Relaxed structures: Al2Cu

The amount of Cd in Al2Cu was varied, by putting it in place of one Cu atom in cells of 48, 24 and 12 atoms. In each cell the atoms and the lattice relaxed.

Cd substituting for Cu in Al2Cu (I4/mcm), 6.25% Cd, relaxed in r2SCAN (our DFT code):
{"group": "I422", "cell": {"a": 12.12, "c": 9.6}, "sites": [["Al", "16k", 0.0785, 0.1714, 0.624], ["Al", "16k", 0.0796, 0.3302, 0.3755], ["Al", "16k", 0.0803, 0.3308, 0.8755], ["Al", "16k", 0.0821, 0.181, 0.1337], ["Cd", "2a", 0, 0, 0], ["Cu", "2b", 0, 0, 0.5], ["Cu", "4c", 0, 0.5, 0], ["Cu", "4d", 0, 0.5, 0.25], ["Cu", "4e", 0, 0, 0.2558], ["Cu", "8g", 0.2493, 0.2493, 0.5], ["Cu", "8j", 0.2481, 0.2519, 0.75]]}

Cd substituting for Cu in Al2Cu (I4/mcm), 6.25% Cd, relaxed in PBEsol (our DFT code):
{"group": "I422", "cell": {"a": 12.122, "c": 9.623}, "sites": [["Al", "16k", 0.0785, 0.1715, 0.624], ["Al", "16k", 0.0793, 0.33, 0.3756], ["Al", "16k", 0.0803, 0.3305, 0.8755], ["Al", "16k", 0.0818, 0.1806, 0.1335], ["Cd", "2a", 0, 0, 0], ["Cu", "2b", 0, 0, 0.5], ["Cu", "4c", 0, 0.5, 0], ["Cu", "4d", 0, 0.5, 0.25], ["Cu", "4e", 0, 0, 0.2559], ["Cu", "8g", 0.2493, 0.2493, 0.5], ["Cu", "8j", 0.2484, 0.2516, 0.75]]}

Cd substituting for Cu in Al2Cu (I4/mcm), 6.25% Cd, relaxed in HSE06 (our DFT code):
{"group": "I422", "cell": {"a": 12.226, "c": 9.672}, "sites": [["Al", "16k", 0.0782, 0.1719, 0.6239], ["Al", "16k", 0.0791, 0.3297, 0.3758], ["Al", "16k", 0.0801, 0.3302, 0.8753], ["Al", "16k", 0.0814, 0.1813, 0.1342], ["Cd", "2a", 0, 0, 0], ["Cu", "2b", 0, 0, 0.5], ["Cu", "4c", 0, 0.5, 0], ["Cu", "4d", 0, 0.5, 0.25], ["Cu", "4e", 0, 0, 0.2559], ["Cu", "8g", 0.2494, 0.2494, 0.5], ["Cu", "8j", 0.2483, 0.2517, 0.75]]}

Cd substituting for Cu in Al2Cu (I4/mcm), 12.5% Cd, relaxed in r2SCAN (our DFT code):
{"group": "I422", "cell": {"a": 8.57, "c": 9.798}, "sites": [["Al", "16k", 0.0889, 0.2505, 0.3757], ["Al", "16k", 0.0968, 0.2618, 0.8673], ["Cd", "2a", 0, 0, 0], ["Cu", "2b", 0, 0, 0.5], ["Cu", "4c", 0, 0.5, 0], ["Cu", "4d", 0, 0.5, 0.25], ["Cu", "4e", 0, 0, 0.2552]]}

Cd substituting for Cu in Al2Cu (I4/mcm), 12.5% Cd, relaxed in PBEsol (our DFT code):
{"group": "I422", "cell": {"a": 8.562, "c": 9.841}, "sites": [["Al", "16k", 0.0896, 0.2507, 0.3761], ["Al", "16k", 0.096, 0.2613, 0.8673], ["Cd", "2a", 0, 0, 0], ["Cu", "2b", 0, 0, 0.5], ["Cu", "4c", 0, 0.5, 0], ["Cu", "4d", 0, 0.5, 0.25], ["Cu", "4e", 0, 0, 0.2554]]}

Cd substituting for Cu in Al2Cu (I4/mcm), 12.5% Cd, relaxed in HSE06 (our DFT code):
{"group": "I422", "cell": {"a": 8.624, "c": 9.93}, "sites": [["Al", "16k", 0.0893, 0.2509, 0.3759], ["Al", "16k", 0.0972, 0.2617, 0.8667], ["Cd", "2a", 0, 0, 0], ["Cu", "2b", 0, 0, 0.5], ["Cu", "4c", 0, 0.5, 0], ["Cu", "4d", 0, 0.5, 0.25], ["Cu", "4e", 0, 0, 0.255]]}

Cd substituting for Cu in Al2Cu (I4/mcm), 25% Cd, relaxed in r2SCAN (our DFT code):
{"group": "P422", "cell": {"a": 6.142, "c": 4.958}, "sites": [["Al", "8p", 0.1667, 0.3582, 0.2626], ["Cd", "1a", 0, 0, 0], ["Cu", "1b", 0, 0, 0.5], ["Cu", "1c", 0.5, 0.5, 0], ["Cu", "1d", 0.5, 0.5, 0.5]]}

Cd substituting for Cu in Al2Cu (I4/mcm), 25% Cd, relaxed in PBEsol (our DFT code):
{"group": "P422", "cell": {"a": 6.141, "c": 4.96}, "sites": [["Al", "8p", 0.1664, 0.3577, 0.2619], ["Cd", "1a", 0, 0, 0], ["Cu", "1b", 0, 0, 0.5], ["Cu", "1c", 0.5, 0.5, 0], ["Cu", "1d", 0.5, 0.5, 0.5]]}

Cd substituting for Cu in Al2Cu (I4/mcm), 25% Cd, relaxed in LDA (GPAW):
{"group": "P422", "cell": {"a": 6.083, "c": 4.917}, "sites": [["Al", "8p", 0.1664, 0.3574, 0.2617], ["Cd", "1a", 0, 0, 0], ["Cu", "1b", 0, 0, 0.5], ["Cu", "1c", 0.5, 0.5, 0], ["Cu", "1d", 0.5, 0.5, 0.5]]}

Cd substituting for Cu in Al2Cu (I4/mcm), 25% Cd, relaxed in r2SCAN+D3(BJ) (GPAW):
{"group": "P422", "cell": {"a": 6.106, "c": 4.932}, "sites": [["Al", "8p", 0.166, 0.3578, 0.2622], ["Cd", "1a", 0, 0, 0], ["Cu", "1b", 0, 0, 0.5], ["Cu", "1c", 0.5, 0.5, 0], ["Cu", "1d", 0.5, 0.5, 0.5]]}

Cd substituting for Cu in Al2Cu (I4/mcm), 25% Cd, relaxed in HSE06 (our DFT code):
{"group": "P422", "cell": {"a": 6.193, "c": 4.996}, "sites": [["Al", "8p", 0.1663, 0.3589, 0.2622], ["Cd", "1a", 0, 0, 0], ["Cu", "1b", 0, 0, 0.5], ["Cu", "1c", 0.5, 0.5, 0], ["Cu", "1d", 0.5, 0.5, 0.5]]}
